Relaxed structures: CrPt

Biaxial strain was applied to CrPt in the (001) plane. Positive strain is tensile. The atoms and the rest of the lattice relaxed, so that the only stress is the imposed one.

CrPt (Pmma), spin-polarized, relaxed in r2SCAN (VASP):
{"group": "Pmma", "cell": {"a": 4.422, "b": 2.754, "c": 4.765}, "sites": [["Cr", "2e", 0.25, 0, 0.1808], ["Pt", "2f", 0.25, 0.5, 0.6798]]}

CrPt (Pmma), spin-polarized, relaxed in PBEsol (VASP):
{"group": "Pmma", "cell": {"a": 4.265, "b": 2.649, "c": 4.695}, "sites": [["Cr", "2e", 0.25, 0, 0.1626], ["Pt", "2f", 0.25, 0.5, 0.6755]]}

CrPt (Pmma), -1% biaxial strain in the (001) plane, spin-polarized, relaxed in r2SCAN (VASP):
{"group": "Pmma", "cell": {"a": 4.379, "b": 2.727, "c": 4.797}, "sites": [["Cr", "2e", 0.25, 0, 0.1782], ["Pt", "2f", 0.25, 0.5, 0.6786]]}

CrPt (Pmma), -1% biaxial strain in the (001) plane, spin-polarized, relaxed in PBEsol (VASP):
{"group": "Pmma", "cell": {"a": 4.223, "b": 2.622, "c": 4.723}, "sites": [["Cr", "2e", 0.25, 0, 0.1603], ["Pt", "2f", 0.25, 0.5, 0.6754]]}

CrPt (Pmma), -2% biaxial strain in the (001) plane, spin-polarized, relaxed in r2SCAN (VASP):
{"group": "Pmma", "cell": {"a": 4.335, "b": 2.699, "c": 4.831}, "sites": [["Cr", "2e", 0.25, 0, 0.1754], ["Pt", "2f", 0.25, 0.5, 0.6776]]}

CrPt (Pmma), -2% biaxial strain in the (001) plane, spin-polarized, relaxed in PBEsol (VASP):
{"group": "Pmma", "cell": {"a": 4.18, "b": 2.596, "c": 4.753}, "sites": [["Cr", "2e", 0.25, 0, 0.1581], ["Pt", "2f", 0.25, 0.5, 0.6754]]}

CrPt (Pmma), -3% biaxial strain in the (001) plane, spin-polarized, relaxed in r2SCAN (VASP):
{"group": "Pmma", "cell": {"a": 4.29, "b": 2.672, "c": 4.864}, "sites": [["Cr", "2e", 0.25, 0, 0.1724], ["Pt", "2f", 0.25, 0.5, 0.6767]]}

CrPt (Pmma), -3% biaxial strain in the (001) plane, spin-polarized, relaxed in PBEsol (VASP):
{"group": "Pmma", "cell": {"a": 4.138, "b": 2.569, "c": 4.787}, "sites": [["Cr", "2e", 0.25, 0, 0.1557], ["Pt", "2f", 0.25, 0.5, 0.6753]]}

CrPt (Pmma), -3% biaxial strain in the (001) plane, other dimensions held, spin-polarized, relaxed in r2SCAN (VASP):
{"group": "Pmma", "cell": {"a": 4.29, "b": 2.672, "c": 4.765}, "sites": [["Cr", "2e", 0.25, 0, 0.1732], ["Pt", "2f", 0.25, 0.5, 0.6774]]}

CrPt (Pmma), -3% biaxial strain in the (001) plane, other dimensions held, spin-polarized, relaxed in PBEsol (VASP):
{"group": "Pmma", "cell": {"a": 4.138, "b": 2.569, "c": 4.695}, "sites": [["Cr", "2e", 0.25, 0, 0.1571], ["Pt", "2f", 0.25, 0.5, 0.6751]]}
